Relaxed structures: Co2AlSi2

In Co2AlSi2, one Co atom in 12 was replaced by Mn, Cu or Pt. All runs used one cell of 30 atoms, in which the atoms and the lattice relaxed.

Co2AlSi2 (P-3m1), relaxed in vdW-DF2 (VASP):
{"group": "P-3m1", "cell": {"a": 3.999, "c": 4.716}, "sites": [["Al", "1a", 0, 0, 0], ["Co", "2d", "1/3", "2/3", 0.1656], ["Si", "2d", "1/3", "2/3", 0.6544]]}

Co2AlSi2 (P-3m1), relaxed in HSEsol (our DFT code):
{"group": "P-3m1", "cell": {"a": 3.85, "c": 4.536}, "sites": [["Al", "1a", 0, 0, 0], ["Co", "2d", "1/3", "2/3", 0.1608], ["Si", "2d", "1/3", "2/3", 0.6514]]}

Mn substituting for Co in Co2AlSi2 (P-3m1), 1 in 12, relaxed in r2SCAN (our DFT code):
{"group": "P31m", "cell": {"a": 6.752, "c": 9.196}, "sites": [["Al", "3c", 0, 0.3325, 0.4999], ["Al", "3c", 0, 0.3359, 0.9997], ["Co", "1a", 0, 0, 0.4193], ["Co", "2b", "1/3", "2/3", 0.4191], ["Co", "2b", "1/3", "2/3", 0.9188], ["Co", "3c", 0, 0.6641, 0.5793], ["Co", "3c", 0, 0.6648, 0.0825], ["Mn", "1a", 0, 0, 0.9209], ["Si", "1a", 0, 0, 0.1743], ["Si", "1a", 0, 0, 0.674], ["Si", "2b", "1/3", "2/3", 0.1744], ["Si", "2b", "1/3", "2/3", 0.6741], ["Si", "3c", 0, 0.6654, 0.3261], ["Si", "3c", 0, 0.6715, 0.8254]]}

Mn substituting for Co in Co2AlSi2 (P-3m1), 1 in 12, relaxed in PBEsol (our DFT code):
{"group": "P31m", "cell": {"a": 6.753, "c": 9.192}, "sites": [["Al", "3c", 0, 0.6641, 0.9995], ["Al", "3c", 0, 0.6676, 0.4999], ["Co", "1a", 0, 0, 0.4195], ["Co", "2b", "1/3", "2/3", 0.4191], ["Co", "2b", "1/3", "2/3", 0.919], ["Co", "3c", 0, 0.3348, 0.0823], ["Co", "3c", 0, 0.3359, 0.5793], ["Mn", "1a", 0, 0, 0.921], ["Si", "1a", 0, 0, 0.1743], ["Si", "1a", 0, 0, 0.674], ["Si", "2b", "1/3", "2/3", 0.1743], ["Si", "2b", "1/3", "2/3", 0.6741], ["Si", "3c", 0, 0.3285, 0.8255], ["Si", "3c", 0, 0.3347, 0.3262]]}

Mn substituting for Co in Co2AlSi2 (P-3m1), 1 in 12, relaxed in vdW-DF2 (VASP):
{"group": "P31m", "cell": {"a": 6.936, "c": 9.457}, "sites": [["Al", "3c", 0, 0.6641, 0.0012], ["Al", "3c", 0, 0.6676, 0.5], ["Co", "1a", 0, 0, 0.5825], ["Co", "2b", "1/3", "2/3", 0.0838], ["Co", "2b", "1/3", "2/3", 0.5829], ["Co", "3c", 0, 0.3361, 0.4186], ["Co", "3c", 0, 0.3361, 0.9152], ["Mn", "1a", 0, 0, 0.08], ["Si", "1a", 0, 0, 0.327], ["Si", "1a", 0, 0, 0.8271], ["Si", "2b", "1/3", "2/3", 0.3273], ["Si", "2b", "1/3", "2/3", 0.8271], ["Si", "3c", 0, 0.3268, 0.173], ["Si", "3c", 0, 0.3348, 0.6724]]}

Mn substituting for Co in Co2AlSi2 (P-3m1), 1 in 12, relaxed in r2SCAN+SOC (our DFT code):
{"group": "P31m", "cell": {"a": 6.751, "c": 9.197}, "sites": [["Al", "3c", 0, 0.3325, 0.4998], ["Al", "3c", 0, 0.3359, 0.9998], ["Co", "1a", 0, 0, 0.4192], ["Co", "2b", "1/3", "2/3", 0.4191], ["Co", "2b", "1/3", "2/3", 0.9187], ["Co", "3c", 0, 0.6641, 0.5794], ["Co", "3c", 0, 0.6649, 0.0825], ["Mn", "1a", 0, 0, 0.9209], ["Si", "1a", 0, 0, 0.1743], ["Si", "1a", 0, 0, 0.674], ["Si", "2b", "1/3", "2/3", 0.1745], ["Si", "2b", "1/3", "2/3", 0.6741], ["Si", "3c", 0, 0.6653, 0.3261], ["Si", "3c", 0, 0.6714, 0.8254]]}

Mn substituting for Co in Co2AlSi2 (P-3m1), 1 in 12, relaxed in HSE06 (our DFT code):
{"group": "P31m", "cell": {"a": 6.725, "c": 9.14}, "sites": [["Al", "3c", 0, 0.3324, 0.4997], ["Al", "3c", 0, 0.3351, 0.0005], ["Co", "1a", 0, 0, 0.4193], ["Co", "2b", "1/3", "2/3", 0.4198], ["Co", "2b", "1/3", "2/3", 0.919], ["Co", "3c", 0, 0.6636, 0.5789], ["Co", "3c", 0, 0.664, 0.0823], ["Mn", "1a", 0, 0, 0.9199], ["Si", "1a", 0, 0, 0.1734], ["Si", "1a", 0, 0, 0.6733], ["Si", "2b", "1/3", "2/3", 0.1746], ["Si", "2b", "1/3", "2/3", 0.6742], ["Si", "3c", 0, 0.6653, 0.3258], ["Si", "3c", 0, 0.6711, 0.8257]]}

Mn substituting for Co in Co2AlSi2 (P-3m1), 1 in 12, relaxed in HSEsol (our DFT code):
{"group": "P31m", "cell": {"a": 6.681, "c": 9.091}, "sites": [["Al", "3c", 0, 0.6648, 0.9997], ["Al", "3c", 0, 0.6676, 0.5003], ["Co", "1a", 0, 0, 0.5805], ["Co", "2b", "1/3", "2/3", 0.0807], ["Co", "2b", "1/3", "2/3", 0.58], ["Co", "3c", 0, 0.3359, 0.9179], ["Co", "3c", 0, 0.3364, 0.4213], ["Mn", "1a", 0, 0, 0.08], ["Si", "1a", 0, 0, 0.3266], ["Si", "1a", 0, 0, 0.8266], ["Si", "2b", "1/3", "2/3", 0.3258], ["Si", "2b", "1/3", "2/3", 0.8254], ["Si", "3c", 0, 0.3287, 0.1743], ["Si", "3c", 0, 0.3347, 0.6741]]}

Cu substituting for Co in Co2AlSi2 (P-3m1), 1 in 12, relaxed in r2SCAN (our DFT code):
{"group": "P31m", "cell": {"a": 6.774, "c": 9.172}, "sites": [["Al", "3c", 0, 0.3337, 0.5014], ["Al", "3c", 0, 0.3382, 0.9907], ["Co", "1a", 0, 0, 0.581], ["Co", "2b", "1/3", "2/3", 0.0811], ["Co", "2b", "1/3", "2/3", 0.5821], ["Co", "3c", 0, 0.6672, 0.4185], ["Co", "3c", 0, 0.6722, 0.922], ["Cu", "1a", 0, 0, 0.0817], ["Si", "1a", 0, 0, 0.3319], ["Si", "1a", 0, 0, 0.8222], ["Si", "2b", "1/3", "2/3", 0.3285], ["Si", "2b", "1/3", "2/3", 0.8257], ["Si", "3c", 0, 0.6469, 0.1759], ["Si", "3c", 0, 0.667, 0.6743]]}

Cu substituting for Co in Co2AlSi2 (P-3m1), 1 in 12, relaxed in PBEsol (our DFT code):
{"group": "P31m", "cell": {"a": 6.777, "c": 9.167}, "sites": [["Al", "3c", 0, 0.6619, 0.9908], ["Al", "3c", 0, 0.6662, 0.5014], ["Co", "1a", 0, 0, 0.5807], ["Co", "2b", "1/3", "2/3", 0.081], ["Co", "2b", "1/3", "2/3", 0.582], ["Co", "3c", 0, 0.3277, 0.9221], ["Co", "3c", 0, 0.3327, 0.4187], ["Cu", "1a", 0, 0, 0.0814], ["Si", "1a", 0, 0, 0.3315], ["Si", "1a", 0, 0, 0.8221], ["Si", "2b", "1/3", "2/3", 0.3287], ["Si", "2b", "1/3", "2/3", 0.8258], ["Si", "3c", 0, 0.333, 0.6743], ["Si", "3c", 0, 0.3526, 0.1758]]}

Cu substituting for Co in Co2AlSi2 (P-3m1), 1 in 12, relaxed in vdW-DF2 (VASP):
{"group": "P31m", "cell": {"a": 6.98, "c": 9.426}, "sites": [["Al", "3c", 0, 0.6614, 0.9891], ["Al", "3c", 0, 0.6667, 0.5014], ["Co", "1a", 0, 0, 0.5823], ["Co", "2b", "1/3", "2/3", 0.0815], ["Co", "2b", "1/3", "2/3", 0.5836], ["Co", "3c", 0, 0.326, 0.9211], ["Co", "3c", 0, 0.3338, 0.4172], ["Cu", "1a", 0, 0, 0.0863], ["Si", "1a", 0, 0, 0.3341], ["Si", "1a", 0, 0, 0.8235], ["Si", "2b", "1/3", "2/3", 0.3296], ["Si", "2b", "1/3", "2/3", 0.8267], ["Si", "3c", 0, 0.3326, 0.6733], ["Si", "3c", 0, 0.3578, 0.1748]]}

Cu substituting for Co in Co2AlSi2 (P-3m1), 1 in 12, relaxed in r2SCAN+SOC (our DFT code):
{"group": "P31m", "cell": {"a": 6.774, "c": 9.174}, "sites": [["Al", "3c", 0, 0.6618, 0.9907], ["Al", "3c", 0, 0.6663, 0.5014], ["Co", "1a", 0, 0, 0.581], ["Co", "2b", "1/3", "2/3", 0.0811], ["Co", "2b", "1/3", "2/3", 0.5821], ["Co", "3c", 0, 0.3278, 0.922], ["Co", "3c", 0, 0.3328, 0.4185], ["Cu", "1a", 0, 0, 0.0817], ["Si", "1a", 0, 0, 0.3319], ["Si", "1a", 0, 0, 0.8221], ["Si", "2b", "1/3", "2/3", 0.3285], ["Si", "2b", "1/3", "2/3", 0.8256], ["Si", "3c", 0, 0.333, 0.6743], ["Si", "3c", 0, 0.3531, 0.1759]]}

Cu substituting for Co in Co2AlSi2 (P-3m1), 1 in 12, relaxed in HSE06 (our DFT code):
{"group": "P31m", "cell": {"a": 6.752, "c": 9.121}, "sites": [["Al", "3c", 0, 0.3338, 0.4984], ["Al", "3c", 0, 0.3389, 0.0103], ["Co", "1a", 0, 0, 0.4196], ["Co", "2b", "1/3", "2/3", 0.4183], ["Co", "2b", "1/3", "2/3", 0.9196], ["Co", "3c", 0, 0.6671, 0.5809], ["Co", "3c", 0, 0.6727, 0.0772], ["Cu", "1a", 0, 0, 0.9188], ["Si", "1a", 0, 0, 0.1788], ["Si", "1a", 0, 0, 0.6674], ["Si", "2b", "1/3", "2/3", 0.1748], ["Si", "2b", "1/3", "2/3", 0.6712], ["Si", "3c", 0, 0.6456, 0.8237], ["Si", "3c", 0, 0.667, 0.3254]]}

Cu substituting for Co in Co2AlSi2 (P-3m1), 1 in 12, relaxed in HSEsol (our DFT code):
{"group": "P31m", "cell": {"a": 6.708, "c": 9.071}, "sites": [["Al", "3c", 0, 0.3338, 0.5016], ["Al", "3c", 0, 0.3388, 0.9901], ["Co", "1a", 0, 0, 0.5802], ["Co", "2b", "1/3", "2/3", 0.0804], ["Co", "2b", "1/3", "2/3", 0.5815], ["Co", "3c", 0, 0.6672, 0.4192], ["Co", "3c", 0, 0.6725, 0.9229], ["Cu", "1a", 0, 0, 0.0806], ["Si", "1a", 0, 0, 0.3323], ["Si", "1a", 0, 0, 0.8211], ["Si", "2b", "1/3", "2/3", 0.3288], ["Si", "2b", "1/3", "2/3", 0.8253], ["Si", "3c", 0, 0.6465, 0.1763], ["Si", "3c", 0, 0.667, 0.6745]]}

Pt substituting for Co in Co2AlSi2 (P-3m1), 1 in 12, relaxed in r2SCAN (our DFT code):
{"group": "P31m", "cell": {"a": 6.786, "c": 9.258}, "sites": [["Al", "3c", 0, 0.6594, 0.9902], ["Al", "3c", 0, 0.667, 0.5016], ["Co", "1a", 0, 0, 0.5813], ["Co", "2b", "1/3", "2/3", 0.0806], ["Co", "2b", "1/3", "2/3", 0.582], ["Co", "3c", 0, 0.3313, 0.9173], ["Co", "3c", 0, 0.3356, 0.4201], ["Pt", "1a", 0, 0, 0.0894], ["Si", "1a", 0, 0, 0.3399], ["Si", "1a", 0, 0, 0.8181], ["Si", "2b", "1/3", "2/3", 0.3284], ["Si", "2b", "1/3", "2/3", 0.8249], ["Si", "3c", 0, 0.3348, 0.6735], ["Si", "3c", 0, 0.3559, 0.1771]]}

Pt substituting for Co in Co2AlSi2 (P-3m1), 1 in 12, relaxed in PBEsol (our DFT code):
{"group": "P31m", "cell": {"a": 6.788, "c": 9.253}, "sites": [["Al", "3c", 0, 0.6593, 0.9902], ["Al", "3c", 0, 0.667, 0.5016], ["Co", "1a", 0, 0, 0.5811], ["Co", "2b", "1/3", "2/3", 0.0806], ["Co", "2b", "1/3", "2/3", 0.582], ["Co", "3c", 0, 0.3311, 0.9175], ["Co", "3c", 0, 0.3355, 0.4203], ["Pt", "1a", 0, 0, 0.0888], ["Si", "1a", 0, 0, 0.3396], ["Si", "1a", 0, 0, 0.8182], ["Si", "2b", "1/3", "2/3", 0.3286], ["Si", "2b", "1/3", "2/3", 0.8251], ["Si", "3c", 0, 0.3349, 0.6734], ["Si", "3c", 0, 0.3553, 0.177]]}

Pt substituting for Co in Co2AlSi2 (P-3m1), 1 in 12, relaxed in vdW-DF2 (VASP):
{"group": "P31m", "cell": {"a": 6.98, "c": 9.531}, "sites": [["Al", "3c", 0, 0.3325, 0.4982], ["Al", "3c", 0, 0.3396, 0.0109], ["Co", "1a", 0, 0, 0.4171], ["Co", "2b", "1/3", "2/3", 0.4161], ["Co", "2b", "1/3", "2/3", 0.9186], ["Co", "3c", 0, 0.6629, 0.5815], ["Co", "3c", 0, 0.6691, 0.0849], ["Pt", "1a", 0, 0, 0.9048], ["Si", "1a", 0, 0, 0.1805], ["Si", "1a", 0, 0, 0.6568], ["Si", "2b", "1/3", "2/3", 0.1739], ["Si", "2b", "1/3", "2/3", 0.6704], ["Si", "3c", 0, 0.639, 0.8241], ["Si", "3c", 0, 0.665, 0.3281]]}

Pt substituting for Co in Co2AlSi2 (P-3m1), 1 in 12, relaxed in r2SCAN+SOC (our DFT code):
{"group": "P31m", "cell": {"a": 6.786, "c": 9.256}, "sites": [["Al", "3c", 0, 0.6593, 0.9905], ["Al", "3c", 0, 0.667, 0.5015], ["Co", "1a", 0, 0, 0.5812], ["Co", "2b", "1/3", "2/3", 0.0806], ["Co", "2b", "1/3", "2/3", 0.5821], ["Co", "3c", 0, 0.3312, 0.9174], ["Co", "3c", 0, 0.3356, 0.4201], ["Pt", "1a", 0, 0, 0.0889], ["Si", "1a", 0, 0, 0.3396], ["Si", "1a", 0, 0, 0.8181], ["Si", "2b", "1/3", "2/3", 0.3284], ["Si", "2b", "1/3", "2/3", 0.8249], ["Si", "3c", 0, 0.3348, 0.6735], ["Si", "3c", 0, 0.3555, 0.1771]]}

Pt substituting for Co in Co2AlSi2 (P-3m1), 1 in 12, relaxed in HSE06 (our DFT code):
{"group": "P31m", "cell": {"a": 6.759, "c": 9.208}, "sites": [["Al", "3c", 0, 0.6584, 0.99], ["Al", "3c", 0, 0.6669, 0.5017], ["Co", "1a", 0, 0, 0.5803], ["Co", "2b", "1/3", "2/3", 0.08], ["Co", "2b", "1/3", "2/3", 0.5819], ["Co", "3c", 0, 0.3308, 0.9178], ["Co", "3c", 0, 0.3358, 0.4208], ["Pt", "1a", 0, 0, 0.0883], ["Si", "1a", 0, 0, 0.3398], ["Si", "1a", 0, 0, 0.8171], ["Si", "2b", "1/3", "2/3", 0.3285], ["Si", "2b", "1/3", "2/3", 0.8247], ["Si", "3c", 0, 0.3349, 0.6737], ["Si", "3c", 0, 0.3555, 0.1775]]}

Pt substituting for Co in Co2AlSi2 (P-3m1), 1 in 12, relaxed in HSEsol (our DFT code):
{"group": "P31m", "cell": {"a": 6.717, "c": 9.159}, "sites": [["Al", "3c", 0, 0.6582, 0.99], ["Al", "3c", 0, 0.6668, 0.5017], ["Co", "1a", 0, 0, 0.5802], ["Co", "2b", "1/3", "2/3", 0.0799], ["Co", "2b", "1/3", "2/3", 0.5817], ["Co", "3c", 0, 0.3308, 0.918], ["Co", "3c", 0, 0.3358, 0.421], ["Pt", "1a", 0, 0, 0.0878], ["Si", "1a", 0, 0, 0.3397], ["Si", "1a", 0, 0, 0.817], ["Si", "2b", "1/3", "2/3", 0.3286], ["Si", "2b", "1/3", "2/3", 0.8247], ["Si", "3c", 0, 0.335, 0.6736], ["Si", "3c", 0, 0.3552, 0.1775]]}
